Relaxed structures: CaRhN

In CaRhN, one Rh atom in 8 was replaced by Ga or Ir. All runs used one cell of 24 atoms, in which the atoms and the lattice relaxed.

CaRhN (P42/mmc), relaxed in PBEsol:
{"group": "P4_2/mmc", "cell": {"a": 3.724, "c": 6.775}, "sites": [["Ca", "2e", 0, 0, 0.25], ["N", "2c", 0, 0.5, 0], ["Rh", "2b", 0.5, 0.5, 0]]}

CaRhN (P42/mmc), relaxed in r2SCAN+SOC:
{"group": "P4_2/mmc", "cell": {"a": 3.733, "c": 6.957}, "sites": [["Ca", "2e", 0, 0, 0.25], ["N", "2c", 0, 0.5, 0], ["Rh", "2b", 0.5, 0.5, 0]]}

CaRhN (P42/mmc), relaxed in HSE06:
{"group": "P4_2/mmc", "cell": {"a": 3.702, "c": 7.137}, "sites": [["Ca", "2e", 0, 0, 0.25], ["N", "2c", 0, 0.5, 0], ["Rh", "2b", 0.5, 0.5, 0]]}

Ga substituting for Rh in CaRhN (P42/mmc), 1 in 8, relaxed in r2SCAN:
24
Lattice="0 7.4708 0 -7.5141 0 0 3.757 3.7354 6.8358" pbc="T T T"
Rh -1.881 1.866 0.141
Ga -5.638 1.866 0.549
Ca -3.642 3.764 1.696
Ca -0.121 3.764 1.696
Ca -3.642 7.439 1.696
Ca -0.121 7.439 1.696
Rh -5.638 1.866 3.179
N -5.638 3.737 3.302
Rh -5.638 5.602 3.301
N -5.638 7.466 3.302
N -1.881 3.746 3.491
Rh -1.881 5.602 3.461
N -1.881 7.457 3.491
Rh -1.881 9.337 3.509
Ca -3.815 3.804 5.13
Ca 0.052 3.804 5.13
Ca -3.815 7.399 5.13
Ca 0.052 7.399 5.13
N -3.617 5.602 6.764
N -0.145 5.602 6.764
N -3.766 9.337 6.773
Rh -1.881 9.337 6.775
N 0.004 9.337 6.773
Rh 1.876 9.337 6.751

Ga substituting for Rh in CaRhN (P42/mmc), 1 in 8, relaxed in PBEsol:
24
Lattice="0 7.4379 0 -7.4681 0 0 3.734 3.719 6.7502" pbc="T T T"
Rh -1.87 1.858 0.109
Ga -5.604 1.858 0.53
Ca -3.619 3.746 1.678
Ca -0.12 3.746 1.678
Ca -3.619 7.408 1.678
Ca -0.12 7.408 1.678
Rh -5.604 1.858 3.154
Rh -5.604 5.577 3.232
N -5.604 3.722 3.258
N -5.604 7.432 3.258
Rh -1.87 5.577 3.414
N -1.87 3.726 3.452
N -1.87 7.428 3.452
Rh -1.87 9.296 3.488
Ca -3.795 3.78 5.061
Ca 0.055 3.78 5.061
Ca -3.795 7.374 5.061
Ca 0.055 7.374 5.061
N -3.621 5.577 6.68
N -0.118 5.577 6.68
N -3.742 9.296 6.695
Rh -1.87 9.296 6.708
N 0.003 9.296 6.695
Rh 1.864 9.296 6.672

Ga substituting for Rh in CaRhN (P42/mmc), 1 in 8, relaxed in r2SCAN+SOC:
24
Lattice="0 7.4711 0 -7.5093 0 0 3.7547 3.7355 6.8442" pbc="T T T"
Rh -1.88 1.866 0.126
Ga -5.635 1.866 0.546
Ca -3.639 3.764 1.699
Ca -0.122 3.764 1.699
Ca -3.639 7.44 1.699
Ca -0.122 7.44 1.699
Rh -5.635 1.866 3.178
N -5.635 3.738 3.306
Rh -5.635 5.602 3.305
N -5.635 7.466 3.306
N -1.88 3.746 3.497
Rh -1.88 5.602 3.467
N -1.88 7.458 3.497
Rh -1.88 9.337 3.522
Ca -3.813 3.801 5.135
Ca 0.053 3.801 5.135
Ca -3.813 7.402 5.135
Ca 0.053 7.402 5.135
N -3.618 5.602 6.772
N -0.143 5.602 6.772
N -3.764 9.337 6.784
Rh -1.88 9.337 6.787
N 0.004 9.337 6.784
Rh 1.875 9.337 6.761

Ga substituting for Rh in CaRhN (P42/mmc), 1 in 8, relaxed in HSE06:
24
Lattice="0 7.4255 0 -7.5147 0 0 3.7574 3.7127 6.8695" pbc="T T T"
Rh -1.881 1.855 0.211
Ga -5.639 1.855 0.55
Ca -3.638 3.736 1.7
Ca -0.125 3.736 1.7
Ca -3.638 7.399 1.7
Ca -0.125 7.399 1.7
Rh -5.639 1.855 3.194
N -5.639 3.711 3.303
Rh -5.639 5.568 3.305
N -5.639 7.424 3.303
N -1.881 3.734 3.509
Rh -1.881 5.568 3.49
N -1.881 7.401 3.509
Rh -1.881 9.28 3.507
Ca -3.817 3.796 5.162
Ca 0.054 3.796 5.162
Ca -3.817 7.34 5.162
Ca 0.054 7.34 5.162
N -3.603 5.568 6.812
N -0.16 5.568 6.812
N -3.774 9.28 6.794
Rh -1.881 9.28 6.782
N 0.011 9.28 6.794
Rh 1.876 9.28 6.778

Ir substituting for Rh in CaRhN (P42/mmc), 1 in 8, relaxed in r2SCAN:
{"group": "Immm", "cell": {"a": 7.454, "b": 7.465, "c": 14.009}, "sites": [["Ca", "16o", 0.2492, 0.2489, 0.3747], ["Ir", "2b", 0, 0.5, 0.5], ["N", "4e", 0.2466, 0.5, 0.5], ["N", "4f", 0.2499, 0, 0.5], ["N", "8l", 0, 0.2502, 0.2491], ["Rh", "2a", 0, 0, 0], ["Rh", "2c", 0, 0, 0.5], ["Rh", "2d", 0, 0.5, 0], ["Rh", "4i", 0, 0, 0.2485], ["Rh", "4j", 0, 0.5, 0.2491]]}

Ir substituting for Rh in CaRhN (P42/mmc), 1 in 8, relaxed in PBEsol:
{"group": "Immm", "cell": {"a": 7.44, "b": 7.448, "c": 13.61}, "sites": [["Ca", "16o", 0.2492, 0.2488, 0.1253], ["Ir", "2d", 0, 0.5, 0], ["N", "4e", 0.2498, 0, 0], ["N", "4f", 0.2477, 0.5, 0], ["N", "8l", 0, 0.2501, 0.2509], ["Rh", "2a", 0, 0, 0], ["Rh", "2b", 0, 0.5, 0.5], ["Rh", "2c", 0, 0, 0.5], ["Rh", "4i", 0, 0, 0.2522], ["Rh", "4j", 0, 0.5, 0.2506]]}

Ir substituting for Rh in CaRhN (P42/mmc), 1 in 8, relaxed in r2SCAN+SOC:
{"group": "Immm", "cell": {"a": 7.459, "b": 7.468, "c": 13.963}, "sites": [["Ca", "16o", 0.2495, 0.249, 0.1253], ["Ir", "2d", 0, 0.5, 0], ["N", "4e", 0.2499, 0, 0], ["N", "4f", 0.2463, 0.5, 0], ["N", "8l", 0, 0.2502, 0.2508], ["Rh", "2a", 0, 0, 0], ["Rh", "2b", 0, 0.5, 0.5], ["Rh", "2c", 0, 0, 0.5], ["Rh", "4i", 0, 0, 0.2516], ["Rh", "4j", 0, 0.5, 0.2509]]}

Ir substituting for Rh in CaRhN (P42/mmc), 1 in 8, relaxed in HSE06:
{"group": "Immm", "cell": {"a": 7.407, "b": 7.407, "c": 14.3}, "sites": [["Ca", "16o", 0.25, 0.251, 0.3747], ["Ir", "2d", 0, 0.5, 0], ["N", "4e", 0.2496, 0, 0], ["N", "4f", 0.2449, 0.5, 0], ["N", "8l", 0, 0.2505, 0.2506], ["Rh", "2a", 0, 0, 0], ["Rh", "2b", 0, 0.5, 0.5], ["Rh", "2c", 0, 0, 0.5], ["Rh", "4i", 0, 0, 0.2516], ["Rh", "4j", 0, 0.5, 0.2508]]}
